Relaxed structures: Ba3IrO6

In Ba3IrO6, every Ba atom was replaced by Ca or Sr. Each began in the structure of Ba3IrO6, and the atoms and the lattice relaxed within its symmetry.

Ba3IrO6 (Fm-3m), spin-polarized, unstable to distortion according to a learned potential, relaxed in PBEsol (VASP):
{"group": "Fm-3m", "cell": {"a": 8.747}, "sites": [["Ba", "4a", 0, 0, 0], ["Ba", "8c", 0.25, 0.25, 0.25], ["Ir", "4b", 0, 0, 0.5], ["O", "24e", 0, 0, 0.2801]]}

Ba3IrO6 (Fm-3m), spin-polarized, unstable to distortion according to a learned potential, relaxed in r2SCAN-L (VASP):
{"group": "Fm-3m", "cell": {"a": 8.82}, "sites": [["Ba", "4a", 0, 0, 0], ["Ba", "8c", 0.25, 0.25, 0.25], ["Ir", "4b", 0, 0, 0.5], ["O", "24e", 0, 0, 0.2803]]}

Ca3IrO6 (Fm-3m), spin-polarized, unstable to distortion according to a learned potential, relaxed in PBEsol (VASP) (doubtful):
{"group": "Fm-3m", "cell": {"a": 8.111}, "sites": [["Ca", "4a", 0, 0, 0], ["Ca", "8c", 0.25, 0.25, 0.25], ["Ir", "4b", 0, 0, 0.5], ["O", "24e", 0, 0, 0.2655]]}

Ca3IrO6 (Fm-3m), spin-polarized, unstable to distortion according to a learned potential, relaxed in r2SCAN-L (VASP):
{"group": "Fm-3m", "cell": {"a": 8.145}, "sites": [["Ca", "4a", 0, 0, 0], ["Ca", "8c", 0.25, 0.25, 0.25], ["Ir", "4b", 0, 0, 0.5], ["O", "24e", 0, 0, 0.2652]]}

Sr3IrO6 (Fm-3m), spin-polarized, unstable to distortion according to a learned potential, relaxed in PBEsol (VASP) (doubtful):
{"group": "Fm-3m", "cell": {"a": 8.433}, "sites": [["Ir", "4b", 0, 0, 0.5], ["O", "24e", 0, 0, 0.2731], ["Sr", "4a", 0, 0, 0], ["Sr", "8c", 0.25, 0.25, 0.25]]}

Sr3IrO6 (Fm-3m), spin-polarized, unstable to distortion according to a learned potential, relaxed in r2SCAN-L (VASP):
{"group": "Fm-3m", "cell": {"a": 8.493}, "sites": [["Ir", "4b", 0, 0, 0.5], ["O", "24e", 0, 0, 0.2731], ["Sr", "4a", 0, 0, 0], ["Sr", "8c", 0.25, 0.25, 0.25]]}

Sr3IrO6 (Fm-3m), held on the lattice of Ba3IrO6, spin-polarized, relaxed in r2SCAN (VASP):
{"group": "Fm-3m", "cell": {"a": 8.815}, "sites": [["Ir", "4b", 0, 0, 0.5], ["O", "24e", 0, 0, 0.278], ["Sr", "4a", 0, 0, 0], ["Sr", "8c", 0.25, 0.25, 0.25]]}

Sr3IrO6 (Fm-3m), held on the lattice of Ba3IrO6, spin-polarized, relaxed in PBEsol (VASP):
{"group": "Fm-3m", "cell": {"a": 8.747}, "sites": [["Ir", "4b", 0, 0, 0.5], ["O", "24e", 0, 0, 0.2771], ["Sr", "4a", 0, 0, 0], ["Sr", "8c", 0.25, 0.25, 0.25]]}

Sr3IrO6 (Fm-3m), held on the lattice of Ba3IrO6, spin-polarized, relaxed in r2SCAN-L (VASP):
{"group": "Fm-3m", "cell": {"a": 8.82}, "sites": [["Ir", "4b", 0, 0, 0.5], ["O", "24e", 0, 0, 0.277], ["Sr", "4a", 0, 0, 0], ["Sr", "8c", 0.25, 0.25, 0.25]]}
